Relaxed structures: YZn

In YZn, every Y atom was replaced by Ti, La or Er. Each began in the structure of YZn, and the atoms and the lattice relaxed within its symmetry.

LaZn (Pm-3m), relaxed in WC (GPAW):
{"group": "Pm-3m", "cell": {"a": 3.692}, "sites": [["La", "1a", 0, 0, 0], ["Zn", "1b", 0.5, 0.5, 0.5]]}

LaZn (Pm-3m), relaxed in LDA (CP2K):
{"group": "Pm-3m", "cell": {"a": 3.672}, "sites": [["La", "1a", 0, 0, 0], ["Zn", "1b", 0.5, 0.5, 0.5]]}
